Crystal record: In7N2P3As2 (Cm)

The starting structure is that of InP (F-43m), with 2/7 of the P replaced by As and 2/7 of the P replaced by N in one ordered arrangement.

The geometry is from PBEsol (GPAW, 850 eV cutoff) under symmetry constraints. Values from the machine-learned potential MACE-MPA-0+D3(BJ) follow a separate relaxation.

Computing times, on virtual CPUs of a shared server
Method | k-points | One run
PBEsol (GPAW) | 7×7×2 | 7.7 min on 8 CPUs
MACE-MPA-0+D3(BJ) | n/a | under 1 s on 1 CPU
One run is the wall time to compute the 14-atom cell from scratch, at fixed geometry with those k-points, plus any analysis of its bands, orbitals and charges, which differs between methods.

The formation energy's elemental references include orthorhombic P.

The crystal is monoclinic (Cm). Its primitive cell in POSCAR format:
In7N2P3As2
1.0
-0.5721 6.6095 -2.0079
-0.5721 6.6095 2.0079
11.9421 0.0005 0
N P As In
2 3 2 7
Direct
0.1079 0.1079 0.17
0.8081 0.8081 0.0466
0.9681 0.9681 0.6073
0.6845 0.6845 0.4503
0.2487 0.2487 0.7604
0.3996 0.3996 0.2903
0.5304 0.5304 0.9205
0.9754 0.9754 0.0393
0.5913 0.5913 0.2541
0.1501 0.1501 0.5683
0.7234 0.7234 0.8829
0.2619 0.2619 0.118
0.8689 0.8689 0.4189
0.4317 0.4317 0.7233

Property | PBEsol | MACE-MPA-0+D3(BJ)
Formation energy (eV/atom) | −0.058 | −0.061
Volume per atom (Å³) | 22.64 | 23.07
Bulk modulus (GPa) | n/a | 74

It has no band gap in PBEsol.

At 0 K, MACE-MPA-0+D3(BJ) finds no imaginary vibration in a supercell of 56 atoms.